Hf2NbMn3 (R-3m)

This crystal was derived from Hf2MoMn3 (R-3m) by replacing Mo by Nb.

Method
Our DFT code relaxed the cell in r2SCAN, with our DFT code's soft PAW datasets, plane waves to 500 eV, Gaussian smearing of 0.1 eV. A copy was also relaxed with the hybrid HSE03 (our DFT code), PBEsol (our DFT code) and the machine-learned potential MACE-MPA-0.

Computing times, on virtual CPUs of a shared AMD EPYC server
Method | k-points | One run
r2SCAN (our DFT code) | 9×9×9 | 2.4 min on 1 CPU
PBEsol (our DFT code) | 9×9×9 | 88 s on 1 CPU
r2SCAN+SOC (VASP) | 9×9×9 | not given
SCAN (VASP) | 9×9×9 | not given
HSE03 (our DFT code) | 7×7×7 | 74 s on 12 CPUs
MACE-MPA-0 | n/a | under 1 s on 1 CPU
PBEsol+DMFT (w2dynamics) | 10×10×10 | not given
One run is the wall time to compute the 6-atom cell from scratch, at fixed geometry with those k-points, plus any analysis of its bands, orbitals and charges, which differs between methods. DMFT's k-points and times are for primitive cells, which can have fewer atoms, and one run covers its bands and all the iterations of its loop.

r2SCAN tends to overstate a metal's moments. The formation energy's elemental references include antiferromagnetic fcc Mn. HSE03 tends to make a metal's bands too wide and its moments too large, so a GGA is often nearer to measurement. HSE03 is the screened hybrid HSE with about the range that was first printed for it, which is shorter than HSE06's. The density of states is a broadened average over interpolated bands, and can be 20% or more from the value at the Fermi level itself. The spins were started parallel, and another order may lie lower.

Structure
The crystal is trigonal (R-3m). Its primitive cell in extended XYZ format, in Å:
6
Lattice="2.6385 1.5234 4.0283 -2.6385 1.5234 4.0283 0 -3.0467 4.0283" pbc="T T T"
Mn 0 -1.523 2.014
Mn 1.319 0.762 2.014
Mn -1.319 0.762 2.014
Nb 0 0 0
Hf 0 0 4.531
Hf 0 0 7.554

Properties
Property | r2SCAN | HSE03 | PBEsol | MACE-MPA-0
Formation energy (eV/atom) | −0.104 | n/a | −0.192 | −0.201
Spin moment per atom (μB) | 0.69 | 1.10 | 0.32 | n/a
Volume per atom (Å³) | 16.19 | n/a | 15.03 | 15.76
Bulk modulus (GPa) | 121 | n/a | 184 | 171
Density of states at E_F (states/eV per atom) | 0.64 | 0.70 | 0.93 | n/a
Shear modulus (GPa) | 71 | n/a | 56 | 59
Debye temperature from elasticity (K) | 340 | n/a | 302 | 313
Highest phonon at Γ (cm⁻¹) | n/a | n/a | 340 | 302

It has no band gap in r2SCAN, and the states at the Fermi level are mainly Mn d and Hf d. It has none in HSE03 either. Dynamical mean-field theory (PBEsol+DMFT in w2dynamics; U = 6 eV and J = 0.76 eV on Mn d; U = 3 eV and J = 0.48 eV on Nb d) describes the paramagnet at 600 K. Such results depend on U and J. The paramagnet is a metal whose quasiparticles are damped, so its mass enhancement is rough. It has a mass enhancement of 2.2 and unscreened d moments of up to 1.1 μB.

Stability
At 0 K, PBEsol finds no imaginary vibration at the zone centre.